Relaxed structures: Cu2WS4

Sheets with different numbers of (001) layers were taken from layered Cu2WS4, stacked as in the bulk. Indices refer to the conventional cell of the ordered crystal (P-42m). Each sheet stands free in vacuum, and its atoms and in-plane lattice relaxed.

Cu2WS4 (P-42m), relaxed in PBE+D3(BJ):
{"group": "P-42m", "cell": {"a": 5.379, "c": 5.065}, "sites": [["Cu", "2e", 0, 0.5, 0], ["S", "4n", 0.2404, 0.2404, 0.7435], ["W", "1a", 0, 0, 0]]}

A sheet of Cu2WS4 (P-42m), 1 layer, relaxed in PBE+D3(BJ):
7
Lattice="5.3912 0 0 0 5.3912 0 0 0 15.5982" pbc="T T F"
S 1.291 1.291 6.493
S 4.1 4.1 6.493
W 0 0 7.799
Cu 2.696 0 7.799
Cu 0 2.696 7.799
S 4.1 1.291 9.105
S 1.291 4.1 9.105

A sheet of Cu2WS4 (P-42m), 2 layers, relaxed in PBE+D3(BJ):
14
Lattice="5.3848 0 0 0 5.3848 0 0 0 20.6627" pbc="T T F"
S 1.294 1.294 6.477
S 4.091 4.091 6.477
W 0 0 7.773
Cu 2.692 0 7.792
Cu 0 2.692 7.792
S 4.096 1.289 9.085
S 1.289 4.096 9.085
S 1.289 1.289 11.578
S 4.096 4.096 11.578
W 0 0 12.889
Cu 2.692 0 12.87
Cu 0 2.692 12.87
S 4.091 1.294 14.186
S 1.294 4.091 14.186

A sheet of Cu2WS4 (P-42m), 3 layers, relaxed in PBE+D3(BJ):
21
Lattice="5.3829 0 0 0 5.3829 0 0 0 25.7273" pbc="T T F"
S 1.294 1.294 6.473
S 4.089 4.089 6.473
W 0 0 7.769
Cu 2.691 0 7.789
Cu 0 2.691 7.789
S 4.094 1.288 9.081
S 1.288 4.094 9.081
S 1.293 1.293 11.564
S 4.09 4.09 11.564
W 0 0 12.864
Cu 2.691 0 12.864
Cu 0 2.691 12.864
S 4.09 1.293 14.163
S 1.293 4.09 14.163
S 1.288 1.288 16.646
S 4.094 4.094 16.646
Cu 2.691 0 17.938
Cu 0 2.691 17.938
W 0 0 17.958
S 4.089 1.294 19.254
S 1.294 4.089 19.254

A sheet of Cu2WS4 (P-42m), 4 layers, relaxed in PBE+D3(BJ):
28
Lattice="5.3823 0 0 0 5.3823 0 0 0 30.7918" pbc="T T F"
S 1.294 1.294 6.47
S 4.088 4.088 6.47
W 0 0 7.766
Cu 2.691 0 7.787
Cu 0 2.691 7.787
S 4.094 1.288 9.079
S 1.288 4.094 9.079
S 1.293 1.293 11.562
S 4.089 4.089 11.562
W 0 0 12.861
Cu 2.691 0 12.862
Cu 0 2.691 12.862
S 4.089 1.293 14.16
S 1.293 4.089 14.16
S 1.293 1.293 16.631
S 4.089 4.089 16.631
W 0 0 17.931
Cu 2.691 0 17.93
Cu 0 2.691 17.93
S 4.089 1.293 19.229
S 1.293 4.089 19.229
S 1.288 1.288 21.713
S 4.094 4.094 21.713
W 0 0 23.025
Cu 2.691 0 23.005
Cu 0 2.691 23.005
S 4.088 1.294 24.322
S 1.294 4.088 24.322
